Relaxed structures: Rb2SnSb2

In Rb2SnSb2, one Sb atom in 12 was replaced by Si, S or Te. All runs used one cell of 30 atoms, in which the atoms and the lattice relaxed.

Rb2SnSb2 (C2/c), relaxed in HSE06:
{"group": "C2/c", "cell": {"a": 10.858, "b": 14.951, "c": 7.523, "beta": 133.85}, "sites": [["Rb", "8f", 0.169, 0.3596, 0.669], ["Sb", "8f", 0.1795, 0.1067, 0.6795], ["Sn", "4e", 0, 0, 0.25]]}

Rb2SnSb2 (C2/c), relaxed in PBEsol:
{"group": "C2/c", "cell": {"a": 10.699, "b": 14.786, "c": 7.433, "beta": 133.99}, "sites": [["Rb", "8f", 0.1701, 0.3606, 0.6701], ["Sb", "8f", 0.1813, 0.11, 0.6813], ["Sn", "4e", 0, 0, 0.25]]}

Rb2SnSb2 (C2/c), relaxed in r2SCAN:
{"group": "C2/c", "cell": {"a": 10.825, "b": 14.984, "c": 7.497, "beta": 133.82}, "sites": [["Rb", "8f", 0.1707, 0.3596, 0.6707], ["Sb", "8f", 0.1811, 0.1076, 0.6811], ["Sn", "4e", 0, 0, 0.75]]}

Si substituting for Sb in Rb2SnSb2 (C2/c), 1 in 12, spin-polarized, relaxed in HSE06:
30
Lattice="3.9313 7.4741 3.7361 3.89 -7.4548 3.7403 7.8213 0.0256 -14.9527" pbc="T T T"
Sn 7.866 0.031 -12.998
Rb 10.398 -2.148 -11.208
Si 9.226 1.457 -11.214
Sn 7.88 0.018 -9.427
Rb 9.043 -5.389 -7.474
Sb 9.27 -1.572 -7.501
Sb 6.45 1.616 -7.546
Rb 10.414 2.112 -7.508
Sb 10.308 5.869 -7.479
Rb 13.145 -2.139 -7.412
Sb 14.237 1.623 -7.407
Sn 7.833 0.027 -5.645
Sb 6.408 -1.556 -3.764
Sb 9.198 1.645 -3.754
Rb 5.231 2.135 -3.759
Rb 9.185 5.425 -3.803
Rb 6.478 -5.339 -3.741
Rb 10.391 -2.067 -3.747
Sn 7.806 0.04 -1.878
Sb 5.278 -5.832 0.02
Rb 5.234 -2.058 -0.004
Sb 1.437 -1.565 0.022
Sb 9.221 -1.546 0.004
Sb 6.404 1.64 0.001
Rb 2.576 2.131 0.038
Rb 6.518 5.412 -0.005
Sn 7.804 0.046 1.88
Sb 6.374 -1.528 3.765
Rb 5.207 2.145 3.757
Sn 7.818 0.041 5.641

Si substituting for Sb in Rb2SnSb2 (C2/c), 1 in 12, spin-polarized, relaxed in PBEsol:
30
Lattice="3.8641 7.3865 3.6901 3.8248 -7.3693 3.6966 7.69 0.0269 -14.7747" pbc="T T T"
Sn 7.734 0.029 -12.834
Rb 10.218 -2.108 -11.077
Si 9.089 1.477 -11.086
Sn 7.749 0.025 -9.327
Sb 6.322 1.642 -7.458
Rb 8.918 -5.327 -7.386
Sb 9.134 -1.589 -7.414
Rb 10.231 2.076 -7.429
Sb 10.104 5.754 -7.387
Rb 12.931 -2.131 -7.325
Sb 13.97 1.637 -7.317
Sn 7.704 0.033 -5.578
Rb 9.043 5.377 -3.758
Rb 6.363 -5.287 -3.697
Rb 10.206 -2.028 -3.703
Sb 6.282 -1.578 -3.722
Sb 9.059 1.679 -3.708
Rb 5.147 2.099 -3.714
Sn 7.677 0.042 -1.856
Sb 5.201 -5.714 0.024
Rb 5.157 -2.02 -0.003
Sb 1.432 -1.592 0.021
Sb 9.087 -1.573 0.003
Sb 6.283 1.67 0.001
Rb 6.398 5.365 -0.003
Rb 2.521 2.089 0.05
Sn 7.675 0.046 1.857
Sb 6.252 -1.562 3.716
Rb 5.114 2.096 3.714
Sn 7.683 0.036 5.575

Si substituting for Sb in Rb2SnSb2 (C2/c), 1 in 12, spin-polarized, relaxed in r2SCAN:
30
Lattice="3.9187 7.4877 3.7223 3.88 -7.4708 3.7287 7.799 0.0265 -14.9024" pbc="T T T"
Sn 7.84 0.029 -12.953
Rb 10.357 -2.145 -11.176
Si 9.204 1.465 -11.179
Sn 7.855 0.018 -9.399
Sb 9.257 -1.585 -7.478
Sb 6.417 1.632 -7.52
Rb 10.373 2.116 -7.482
Sb 10.26 5.863 -7.454
Rb 9.049 -5.391 -7.447
Rb 13.113 -2.155 -7.396
Sb 14.18 1.636 -7.382
Sn 7.813 0.029 -5.626
Sb 6.377 -1.57 -3.753
Rb 9.171 5.431 -3.782
Rb 6.45 -5.348 -3.728
Rb 10.35 -2.072 -3.731
Sb 9.19 1.661 -3.74
Rb 5.228 2.14 -3.75
Sn 7.786 0.041 -1.872
Sb 5.275 -5.828 0.023
Rb 5.234 -2.064 -0.005
Sb 1.447 -1.581 0.022
Sb 9.209 -1.563 0.004
Sb 6.374 1.657 0.001
Rb 2.555 2.134 0.038
Rb 6.483 5.421 -0.003
Sn 7.783 0.046 1.874
Rb 5.197 2.143 3.749
Sb 6.345 -1.547 3.751
Sn 7.795 0.039 5.624

S substituting for Sb in Rb2SnSb2 (C2/c), 1 in 12, spin-polarized, relaxed in HSE06:
30
Lattice="3.8359 7.3353 3.6642 3.9311 -7.4756 3.8451 7.8665 0.1295 -15.1192" pbc="T T T"
Sn 7.9 0.153 -13.274
S 9.446 1.555 -11.971
Rb 10.406 -1.907 -11.403
Sn 7.969 0.028 -9.352
Rb 13.131 -2.458 -7.673
Sb 10.398 5.885 -7.69
Sb 14.167 1.601 -7.561
Sb 9.265 -1.677 -7.455
Sb 6.434 1.625 -7.511
Rb 9.247 -5.391 -7.384
Rb 10.452 2.12 -7.42
Sn 7.882 0.034 -5.656
Rb 10.466 -2.069 -3.766
Sb 6.402 -1.547 -3.819
Rb 5.217 2.105 -3.773
Rb 9.057 5.31 -3.804
Rb 6.556 -5.283 -3.659
Sb 9.282 1.585 -3.739
Sn 7.809 -0.002 -1.901
Sb 1.333 -1.609 -0.067
Rb 6.395 5.351 -0.09
Rb 5.162 -2.074 -0.028
Sb 9.176 -1.617 -0.015
Sb 6.395 1.594 -0.033
Rb 2.552 2.102 -0.044
Sb 5.302 -5.798 0.115
Sn 7.761 -0.018 1.861
Rb 4.945 1.933 3.64
Sb 6.308 -1.622 3.7
Sn 7.688 -0.07 5.625

S substituting for Sb in Rb2SnSb2 (C2/c), 1 in 12, spin-polarized, relaxed in PBEsol:
30
Lattice="3.7752 7.276 3.6333 3.9073 -7.4001 3.7418 7.675 0.0392 -14.7409" pbc="T T T"
Sn 7.644 -0.033 -12.886
S 9.121 1.326 -11.331
Rb 10.188 -2.016 -11.051
Sb 10.211 -5.692 -10.897
Sn 7.78 -0.002 -9.217
Rb 12.89 -2.546 -7.371
Sb 6.324 1.71 -7.388
Sb 10.038 5.644 -7.416
Sb 9.212 -1.678 -7.339
Rb 9.067 -5.369 -7.231
Rb 10.294 2.009 -7.238
Sn 7.74 0.026 -5.588
Sb 6.268 -1.578 -3.762
Rb 10.223 -2.035 -3.668
Sb 9.106 1.623 -3.665
Rb 5.144 2.069 -3.704
Rb 8.9 5.284 -3.729
Rb 6.461 -5.267 -3.621
Sn 7.662 -0.003 -1.855
Rb 6.288 5.3 -0.072
Rb 5.13 -2.066 -0.024
Sb 1.379 -1.648 -0.005
Sb 9.047 -1.649 -0.003
Sb 6.257 1.607 0.017
Rb 2.506 2.043 0.03
Sb 5.267 -5.71 0.105
Sn 7.652 -0.031 1.862
Sb 6.219 -1.669 3.701
Rb 4.933 1.879 3.657
Sn 7.633 -0.081 5.566

S substituting for Sb in Rb2SnSb2 (C2/c), 1 in 12, spin-polarized, relaxed in r2SCAN:
30
Lattice="3.8156 7.342 3.6335 3.924 -7.5041 3.8419 7.8368 0.1515 -15.0489" pbc="T T T"
Sn 7.853 0.151 -13.206
S 9.389 1.567 -11.869
Rb 10.358 -1.905 -11.342
Sn 7.931 0.038 -9.323
Sb 10.314 5.873 -7.669
Rb 13.088 -2.462 -7.624
Sb 14.114 1.62 -7.517
Sb 6.397 1.659 -7.48
Sb 9.256 -1.679 -7.438
Rb 10.4 2.131 -7.397
Rb 9.263 -5.385 -7.344
Sn 7.859 0.044 -5.643
Sb 6.371 -1.556 -3.816
Rb 5.214 2.116 -3.755
Rb 9.03 5.323 -3.822
Rb 10.405 -2.074 -3.738
Sb 9.266 1.606 -3.723
Rb 6.532 -5.29 -3.628
Sn 7.781 0.002 -1.897
Sb 1.355 -1.623 -0.06
Rb 6.356 5.36 -0.12
Rb 5.164 -2.086 -0.045
Sb 9.15 -1.639 -0.02
Sb 6.359 1.608 -0.027
Rb 2.533 2.102 -0.031
Sb 5.298 -5.8 0.135
Sn 7.73 -0.028 1.855
Sb 6.277 -1.658 3.686
Rb 4.935 1.922 3.654
Sn 7.667 -0.094 5.604

Te substituting for Sb in Rb2SnSb2 (C2/c), 1 in 12, spin-polarized, relaxed in HSE06:
30
Lattice="3.9369 7.4794 3.7332 3.9039 -7.4793 3.7675 7.8732 0.0515 -15.0353" pbc="T T T"
Sn 7.826 -0.006 -13.179
Rb 10.437 -2.023 -11.282
Te 9.433 1.676 -11.335
Sn 7.818 -0.064 -9.367
Rb 13.107 -2.098 -7.591
Rb 10.448 2.111 -7.585
Sb 10.348 5.857 -7.576
Rb 9.172 -5.403 -7.495
Sb 9.287 -1.622 -7.488
Sb 6.439 1.607 -7.506
Sb 14.297 1.673 -7.513
Sn 7.882 0.023 -5.647
Rb 10.456 -2.089 -3.757
Sb 6.447 -1.563 -3.774
Sb 9.296 1.603 -3.763
Rb 5.264 2.119 -3.76
Rb 6.52 -5.358 -3.742
Rb 9.154 5.362 -3.705
Sn 7.862 0.025 -1.891
Sb 5.324 -5.837 0.012
Rb 5.264 -2.056 -0.01
Sb 1.445 -1.553 -0.028
Sb 9.236 -1.574 0.01
Sb 6.454 1.638 -0.025
Rb 2.598 2.156 0.012
Rb 6.527 5.424 -0.021
Sn 7.84 0.048 1.873
Rb 5.271 2.163 3.728
Sb 6.409 -1.524 3.76
Sn 7.847 0.058 5.629

Te substituting for Sb in Rb2SnSb2 (C2/c), 1 in 12, spin-polarized, relaxed in PBEsol:
30
Lattice="3.8643 7.4001 3.7 3.8402 -7.3931 3.7115 7.7225 0.0243 -14.842" pbc="T T T"
Sn 7.675 -0.043 -13.021
Rb 10.233 -2.012 -11.15
Te 9.246 1.665 -11.138
Sn 7.662 -0.075 -9.242
Rb 12.876 -2.085 -7.498
Rb 10.252 2.058 -7.462
Rb 9.041 -5.363 -7.421
Sb 9.131 -1.654 -7.401
Sb 6.305 1.638 -7.415
Sb 14.014 1.684 -7.416
Sb 10.149 5.725 -7.449
Sn 7.738 0.021 -5.575
Rb 6.394 -5.318 -3.704
Rb 10.262 -2.052 -3.698
Sb 6.315 -1.597 -3.728
Sb 9.157 1.625 -3.716
Rb 5.177 2.076 -3.702
Rb 8.994 5.308 -3.637
Sn 7.725 0.02 -1.864
Sb 5.253 -5.731 -0.001
Rb 5.182 -2.029 -0.012
Sb 1.441 -1.599 -0.039
Sb 9.09 -1.609 0.015
Sb 6.312 1.66 -0.025
Rb 2.533 2.115 0.018
Rb 6.394 5.37 -0.011
Sn 7.696 0.044 1.853
Sb 6.268 -1.553 3.724
Rb 5.182 2.117 3.697
Sn 7.711 0.06 5.562

Te substituting for Sb in Rb2SnSb2 (C2/c), 1 in 12, spin-polarized, relaxed in r2SCAN:
30
Lattice="3.921 7.4967 3.7293 3.8923 -7.4942 3.7542 7.835 0.0401 -14.9898" pbc="T T T"
Sn 7.783 -0.021 -13.148
Rb 10.377 -2.032 -11.258
Te 9.395 1.69 -11.273
Sn 7.778 -0.076 -9.333
Rb 13.063 -2.112 -7.572
Rb 9.174 -5.414 -7.479
Sb 9.259 -1.644 -7.466
Sb 6.397 1.617 -7.483
Sb 14.216 1.682 -7.494
Rb 10.39 2.11 -7.543
Sb 10.294 5.846 -7.538
Sn 7.849 0.018 -5.627
Sb 6.408 -1.583 -3.759
Sb 9.278 1.614 -3.751
Rb 6.483 -5.371 -3.736
Rb 10.403 -2.101 -3.731
Rb 5.255 2.123 -3.743
Rb 9.131 5.366 -3.684
Sn 7.833 0.024 -1.882
Sb 5.32 -5.838 0.006
Rb 5.254 -2.065 -0.011
Sb 1.449 -1.577 -0.036
Sb 9.216 -1.591 0.013
Sb 6.411 1.652 -0.024
Rb 2.567 2.159 0.012
Rb 6.486 5.431 -0.018
Sn 7.809 0.048 1.87
Rb 5.258 2.167 3.727
Sb 6.37 -1.541 3.752
Sn 7.818 0.06 5.614
